Computed properties of PbHg4Te5 (Imm2)

PbHg4Te5 was built from PbHg4S5 (Imm2; itself made from PbCd4Te5 by substitution) by replacing S by Te.

Our DFT code relaxed the cell in HSE06, with our DFT code's soft PAW datasets, plane waves to 420 eV, Gaussian smearing of 0.02 eV. A copy was also relaxed with r2SCAN (our DFT code).

Computing times, on virtual CPUs of a shared AMD EPYC server
Method | k-points | One run
HSE06 (our DFT code) | 6×6×6 | 98 s on 16 CPUs
HSE06 (VASP) | 4×4×4 | not given
r2SCAN (our DFT code) | 6×6×6 | 2.4 min on 2 CPUs
r2SCAN+rVV10 (our DFT code) | 6×6×6 | 61 s on 2 CPUs
MVS (VASP) | 6×6×6 | not given
LC-ωPBE (VASP) | 3×3×3 | not given
G0W0@r2SCAN (VASP) | 3×3×3 | not given
evGW0@r2SCAN (VASP) | 2×2×2 | not given
One run is the wall time to compute the 10-atom cell from scratch, at fixed geometry with those k-points, plus any analysis of its bands, orbitals and charges, which differs between methods. Semilocal runs correct the energies, forces and stresses of HSE06 (VASP) for a coarse k-mesh, and a single run's time leaves them out.

Spin-orbit coupling is left out of the properties listed below, though the crystal holds Hg, Pb and Te.

The crystal is orthorhombic (Imm2). Its primitive cell in JSON:
{"lattice_angstrom": [[-4.672, 0.0, 0.0], [0.0, 0.0, -6.659], [2.336, -12.114, -3.3295]], "species": ["Te", "Te", "Te", "Te", "Te", "Hg", "Hg", "Hg", "Hg", "Pb"], "fractional": [[0.8891, 0.8531, 0.7783], [0.3003, 0.4368, 0.6005], [0.6997, 0.0373, 0.3995], [0.1109, 0.6314, 0.2217], [0.5, 0.3047, 0.0], [0.3925, 0.6093, 0.785], [0.7936, 0.197, 0.5872], [0.2064, 0.7842, 0.4128], [0.6075, 0.3943, 0.215], [0.0, 0.002, 0.0]]}

Band gap (eV): HSE06 gives 1.01, r2SCAN gives 0.76
Formation energy (eV/atom): HSE06 gives −0.256, r2SCAN gives −0.196
Volume per atom (Å³): HSE06 gives 37.69, r2SCAN gives 37.75
Harmonic-mean electron mass (m_e): r2SCAN gives 0.479

In HSE06 the gap is indirect; the conduction edge is mainly Te p and Hg s. The self-consistent evGW0@r2SCAN in the program VASP gives a band gap of 0.99 eV. LC-ωPBE typically makes a semiconductor's gap 4.5 eV too wide. The hybrid LC-ωPBE in the program VASP disagrees on the band gap, giving 5.40 eV. PBEsol in our DFT code disagrees on the harmonic-mean electron mass, giving 0.171 m_e.

At 0 K, PBEsol in our DFT code finds a vibration that is very soft or unstable.